Crystal record: Cr5Ru3 (Cmmm)

Cr5Ru3 was modelled from Mn5Fe3 (Cmmm) by replacing Mn by Cr, then replacing Fe by Ru.

Structure relaxed by PBEsol in our DFT code. Relaxed separately: the machine-learned potential MACE-MPA-0.

Computing times, on virtual CPUs of a shared AMD EPYC server
Method | k-points | One run
PBEsol (our DFT code) | 8×8×9 | 1.8 min on 1 CPU
mTASK (VASP) | 8×8×9 | not given
MACE-MPA-0 | n/a | under 1 s on 1 CPU
PBEsol+DMFT (w2dynamics) | 10×8×8 | not given
One run is the wall time to compute the 8-atom cell from scratch, at fixed geometry with those k-points, plus any analysis of its bands, orbitals and charges, which differs between methods. DMFT's k-points and times are for primitive cells, which can have fewer atoms, and one run covers its bands and all the iterations of its loop.

A machine-learned potential finds that this structure, once disturbed, distorts and gains at least 9 meV per atom. The density of states is a broadened average over interpolated bands, and can be 20% or more from the value at the Fermi level itself. The spins were started parallel, and another order may lie lower.

Property | PBEsol | MACE-MPA-0
Formation energy (eV/atom) | 0.173 | 0.190
Spin moment per atom (μB) | 0.01 | n/a
Volume per atom (Å³) | 12.26 | 12.77
Bulk modulus (GPa) | 266 | 182
Density of states at E_F (states/eV per atom) | 0.94 | n/a
Shear modulus (GPa) | 97 | 53
Debye temperature from elasticity (K) | 463 | 345
Highest phonon at Γ (cm⁻¹) | 320 | 226

It has no band gap in PBEsol, and the states at the Fermi level are mainly Cr d and Ru d. r2SCAN in our DFT code has no result, as it relaxes the crystal to another structure. The hybrid HSE06 in our DFT code has no result, as its electronic state failed the program's own checks. Dynamical mean-field theory (PBEsol+DMFT in w2dynamics; U = 4.5 eV and J = 0.7 eV on Cr d; U = 4.7 eV and J = 0.62 eV on Ru d) describes the paramagnet at 600 K. Such results depend on U and J. The paramagnet is a Fermi liquid. It has a mass enhancement of 1.3 and no large unscreened d moment.

At 0 K, PBEsol finds it unstable, with imaginary vibration at the zone centre (down to 106i cm⁻¹). In PBEsol it is unstable against its elements.

The crystal is orthorhombic (Cmmm). Its primitive cell in POSCAR format:
Cr5Ru3
1.0
3.1052 -3.9535 0
3.1052 3.9535 0
0 0 3.9952
Cr Ru
5 3
Direct
0 0 0
0 0.5 0
0.5 0 0
0.7189 0.2811 0.5
0.2811 0.7189 0.5
0.5 0.5 0
0.2179 0.2179 0.5
0.7821 0.7821 0.5